Relaxed structures: PtAuAg2

Films of PtAuAg2 with (11-20) faces were cut to different thicknesses. Each has the bulk's composition, and bare surfaces. The in-plane lattice was held at the bulk's, and all atoms relaxed.

PtAuAg2 (P-6m2), relaxed in r2SCAN (VASP):
{"group": "P-6m2", "cell": {"a": 2.837, "c": 9.592}, "sites": [["Ag", "2h", "1/3", "2/3", 0.2448], ["Au", "1f", "2/3", "1/3", 0.5], ["Pt", "1a", 0, 0, 0]]}

PtAuAg2 (P-6m2), relaxed in PBEsol (GPAW):
{"group": "P-6m2", "cell": {"a": 2.817, "c": 9.471}, "sites": [["Ag", "2h", "1/3", "2/3", 0.2449], ["Au", "1f", "2/3", "1/3", 0.5], ["Pt", "1a", 0, 0, 0]]}

The (11-20) surface of PtAuAg2 (P-6m2), 4.2 Å film, relaxed in r2SCAN (VASP):
12
Lattice="9.5921 0 0 0 4.9134 0 0 0 15.8089" pbc="T T F"
Ag 2.378 0.823 6.478
Ag 7.214 0.823 6.478
Au 4.796 4.265 6.497
Pt 0 2.267 6.666
Au 4.796 1.786 7.904
Ag 2.41 3.299 7.904
Ag 7.182 3.299 7.904
Pt 0 4.739 7.904
Pt 0 2.267 9.143
Ag 2.378 0.823 9.331
Ag 7.214 0.823 9.331
Au 4.796 4.265 9.312

The (11-20) surface of PtAuAg2 (P-6m2), 4.2 Å film, relaxed in PBEsol (GPAW):
12
Lattice="9.4709 0 0 0 4.879 0 0 0 15.8089" pbc="T T F"
Ag 2.34 0.819 6.502
Ag 7.13 0.819 6.502
Au 4.735 4.223 6.504
Pt 0 2.261 6.663
Au 4.735 1.764 7.904
Ag 2.372 3.276 7.904
Ag 7.099 3.276 7.904
Pt 0 4.714 7.904
Pt 0 2.261 9.146
Ag 2.34 0.819 9.307
Ag 7.13 0.819 9.307
Au 4.735 4.223 9.305

The (11-20) surface of PtAuAg2 (P-6m2), 5.6 Å film, relaxed in r2SCAN (VASP):
16
Lattice="9.5921 0 0 0 4.9134 0 0 0 17.2134" pbc="T T F"
Ag 2.353 0.826 6.462
Ag 7.239 0.826 6.462
Au 4.796 4.235 6.605
Pt 0 2.281 6.823
Au 4.796 1.759 7.7
Pt 0 4.768 7.719
Ag 2.393 3.298 7.838
Ag 7.199 3.298 7.838
Ag 2.393 0.842 9.375
Ag 7.199 0.842 9.375
Pt 0 2.312 9.494
Au 4.796 4.215 9.514
Pt 0 4.738 10.39
Au 4.796 1.779 10.608
Ag 2.353 3.282 10.751
Ag 7.239 3.282 10.751

The (11-20) surface of PtAuAg2 (P-6m2), 5.6 Å film, relaxed in PBEsol (GPAW):
16
Lattice="9.4709 0 0 0 4.879 0 0 0 17.2134" pbc="T T F"
Ag 2.329 0.823 6.495
Ag 7.142 0.823 6.495
Au 4.735 4.192 6.579
Pt 0 2.274 6.814
Pt 0 4.744 7.747
Au 4.735 1.733 7.752
Ag 2.359 3.277 7.845
Ag 7.112 3.277 7.845
Ag 2.359 0.838 9.368
Ag 7.112 0.838 9.368
Pt 0 2.304 9.467
Au 4.735 4.172 9.462
Pt 0 4.713 10.399
Au 4.735 1.753 10.634
Ag 2.329 3.262 10.718
Ag 7.142 3.262 10.718

The (11-20) surface of PtAuAg2 (P-6m2), 7.0 Å film, relaxed in r2SCAN (VASP):
20
Lattice="9.5921 0 0 0 4.9134 0 0 0 18.6179" pbc="T T F"
Ag 2.323 0.809 6.439
Ag 7.269 0.809 6.439
Au 4.796 4.246 6.492
Pt 0 2.317 6.76
Au 4.796 1.733 7.767
Ag 2.401 3.294 7.79
Ag 7.191 3.294 7.79
Pt 0 4.793 7.889
Ag 2.379 0.832 9.309
Ag 7.213 0.832 9.309
Pt 0 2.383 9.309
Au 4.796 4.131 9.309
Pt 0 4.793 10.729
Ag 2.401 3.294 10.828
Ag 7.191 3.294 10.828
Au 4.796 1.733 10.851
Pt 0 2.317 11.858
Au 4.796 4.246 12.126
Ag 2.323 0.809 12.179
Ag 7.269 0.809 12.179

The (11-20) surface of PtAuAg2 (P-6m2), 7.0 Å film, relaxed in PBEsol (GPAW):
20
Lattice="9.4709 0 0 0 4.879 0 0 0 18.6179" pbc="T T F"
Ag 2.303 0.809 6.481
Ag 7.168 0.809 6.481
Au 4.735 4.195 6.494
Pt 0 2.307 6.769
Au 4.735 1.708 7.794
Ag 2.369 3.273 7.814
Ag 7.102 3.273 7.814
Pt 0 4.767 7.904
Ag 2.346 0.83 9.309
Ag 7.125 0.83 9.309
Pt 0 2.37 9.309
Au 4.735 4.108 9.309
Pt 0 4.767 10.714
Au 4.735 1.708 10.824
Ag 2.369 3.273 10.804
Ag 7.102 3.273 10.804
Pt 0 2.307 11.849
Ag 2.303 0.809 12.137
Ag 7.168 0.809 12.137
Au 4.735 4.195 12.124

The (11-20) surface of PtAuAg2 (P-6m2), 8.4 Å film, relaxed in r2SCAN (VASP):
24
Lattice="9.5921 0 0 0 4.9134 0 0 0 20.0223" pbc="T T F"
Ag 2.319 0.807 6.401
Ag 7.273 0.807 6.401
Au 4.796 4.276 6.505
Pt 0 2.271 6.82
Au 4.796 1.765 7.721
Ag 2.402 3.297 7.755
Ag 7.19 3.297 7.755
Pt 0 4.774 7.928
Ag 2.389 0.85 9.27
Ag 7.204 0.85 9.27
Au 4.796 4.056 9.339
Pt 0 2.43 9.402
Pt 0 4.887 10.621
Au 4.796 1.599 10.684
Ag 2.389 3.307 10.752
Ag 7.204 3.307 10.752
Pt 0 2.317 12.094
Ag 2.402 0.84 12.267
Ag 7.19 0.84 12.267
Au 4.796 4.222 12.302
Pt 0 4.728 13.203
Au 4.796 1.819 13.517
Ag 2.319 3.264 13.621
Ag 7.273 3.264 13.621

The (11-20) surface of PtAuAg2 (P-6m2), 8.4 Å film, relaxed in PBEsol (GPAW):
24
Lattice="9.4709 0 0 0 4.879 0 0 0 20.0223" pbc="T T F"
Ag 2.293 0.801 6.458
Ag 7.177 0.801 6.458
Au 4.735 4.207 6.514
Pt 0 2.275 6.805
Au 4.735 1.723 7.769
Ag 2.366 3.272 7.789
Ag 7.105 3.272 7.789
Pt 0 4.758 7.951
Ag 2.352 0.844 9.29
Ag 7.118 0.844 9.29
Au 4.735 4.071 9.33
Pt 0 2.406 9.382
Pt 0 4.846 10.64
Au 4.735 1.632 10.693
Ag 2.352 3.284 10.732
Ag 7.118 3.284 10.732
Pt 0 2.319 12.071
Ag 2.366 0.833 12.234
Ag 7.105 0.833 12.234
Au 4.735 4.163 12.253
Pt 0 4.714 13.218
Au 4.735 1.767 13.508
Ag 2.293 3.24 13.564
Ag 7.177 3.24 13.564
